Tetragonal CoPt2Ni5 from first principles

The starting structure is a calculated one from the Alexandria database (agm003465742).

How was it computed?
Structure relaxed by PBEsol in the program VASP. Also run on that structure: r2SCAN+SOC (VASP). Relaxed separately: the machine-learned potential PET-OMat-S and r2SCAN (VASP).

Computing times, on virtual CPUs of a shared Intel Xeon server
Method | k-points | One run
PBEsol (VASP) | 9×9×9 | not given
r2SCAN (VASP) | 9×9×9 | not given
OFR2 (VASP) | 9×9×9 | not given
r2SCAN+SOC (VASP) | 9×9×9 | not given
PET-OMat-S | n/a | under 1 s on 1 CPU
PBEsol+DMFT (w2dynamics) | 10×10×10 | 12 min on 16 CPUs
One run is the wall time to compute the 8-atom cell from scratch, at fixed geometry with those k-points, plus any analysis of its bands, orbitals and charges, which differs between methods. DMFT's k-points and times are for primitive cells, which can have fewer atoms, and one run covers its bands and all the iterations of its loop.

The density of states is a broadened average over interpolated bands, and can be 20% or more from the value at the Fermi level itself. Bulk CoPt2Ni5 was computed with parallel spins. At its relaxed geometry under PBEsol, the lower of two antiparallel starts ends within 15 meV per magnetic atom, so the true order is left open. The k-mesh alone can make changes of about 3% in the density of states, so its trend here is hardly resolved.

Where are the atoms?
Tetragonal, I4/mmm (No. 139), with a = 3.696 Å, c = 13.708 Å
Co 2a (0, 0, 0)
Ni 2b (0, 0, 1/2), 8g (0, 1/2, 0.1152)
Pt 4e (0, 0, 0.2512)

What does the calculation predict?
Formation energy (eV/atom): PBEsol gives −0.012, PET-OMat-S gives −0.023, r2SCAN gives −0.046
Spin moment per atom (μB): PBEsol gives 0.69, r2SCAN+SOC gives 0.75, r2SCAN gives 0.76
Volume per atom (Å³): PBEsol gives 11.70, PET-OMat-S gives 12.14, r2SCAN gives 11.93
Bulk modulus (GPa): PET-OMat-S gives 208
Density of states at E_F (states/eV per atom): PBEsol gives 1.38, r2SCAN+SOC gives 1.00, r2SCAN gives 1.00

It has no band gap in PBEsol, and the states at the Fermi level are mainly Ni d. Dynamical mean-field theory (PBEsol+DMFT in w2dynamics; U = 7.3 eV and J = 0.88 eV on Co d; U = 8.5 eV and J = 0.93 eV on Ni d) describes the paramagnet at 600 K. Such results depend on U and J. The paramagnet is a metal whose carriers scatter off the localised d electrons of Co, so no mass enhancement is given. It has unscreened d moments of up to 1.6 μB.

What is known of its stability?
At 0 K, PET-OMat-S finds no imaginary vibration in a supercell of 32 atoms.